BaLiCu2 (R3m)

BaLiCu2 was modelled from BaMgCu2 (R3m) by replacing Mg by Li.

Method
We optimised the atoms and lattice with plane-wave r2SCAN in our DFT code, keeping the symmetry. For comparison we relaxed it with the hybrid HSE06 (our DFT code).

Computing times, on virtual CPUs of a shared AMD EPYC server
Method | k-points | One run
r2SCAN (our DFT code) | 9×9×9 | 47 s on 1 CPU
r2SCAN+D3(BJ) (GPAW) | 9×9×9 | not given
HSE06 (our DFT code) | 7×7×7 | 52 s on 4 CPUs
One run is the wall time to compute the 4-atom cell from scratch, at fixed geometry with those k-points, plus any analysis of its bands, orbitals and charges, which differs between methods.

The plasma energy is the unscreened one, from the bands' slopes on the Fermi surface, which was sampled on a fine grid of its own, and not on the k-mesh. It is not the plasmon's energy, which is shifted by transitions between bands. Among metals that have been measured, Drude fits to optical data mostly come within 10% of such values for simple and noble metals. They are up to about 40% lower for transition metals and their compounds, and lower still for strongly correlated ones. The mean over directions is a root mean square, and can be far from the value in any one direction: here the values in the basal plane and along c differ by a factor of up to 1.8. The resistivity is only the part that phonons cause in a perfect, ordered crystal, by the Boltzmann equation with harmonic phonons and no thermal expansion. In tests, half of 74 compounds measured 1.1 to 2 times r2SCAN's value, or 1.2 to 2.1 times PBEsol's, in part from their defects. A quarter measured more, carbides often several times as much, and a few about a third less than was computed. With a mean free path under about 3 nm a real metal's resistivity begins to saturate. That is left out, and may be why PBEsol puts titanium's and vanadium's about 25% high. Vanadium's is 60% high in r2SCAN, which makes its coupling too strong. The mean over directions is the inverse of the mean conductivity, and is near a polycrystal's value. HSE06 tends to make a metal's bands too wide and its moments too large, so a GGA is often nearer to measurement.

Properties
Method | Formation energy (eV/atom) | Volume per atom (Å³) | Resistivity from phonons at 300 K (mean over directions), in μΩ cm | Drude plasma energy (mean over directions), in eV
r2SCAN | 0.042 | 23.05 | 64.7 | 3.58
HSE06 | 0.010 | 24.24 | n/a | n/a

It has no band gap in r2SCAN. It has none in HSE06 either.

Stability
At 0 K, r2SCAN finds no imaginary vibration in a supercell of 256 atoms. In r2SCAN it is unstable against its elements.

Structure
data_BaLiCu2
_symmetry_space_group_name_H-M 'R3m'
_symmetry_Int_Tables_number 160
_cell_length_a 4.349
_cell_length_b 4.349
_cell_length_c 16.89
_cell_angle_alpha 90
_cell_angle_beta 90
_cell_angle_gamma 120
loop_
_atom_site_label
_atom_site_fract_x
_atom_site_fract_y
_atom_site_fract_z
Li1 0 0 0.179
Cu1 0 0 0.4758
Cu2 0 0 0.7987
Ba1 0 0 0.9968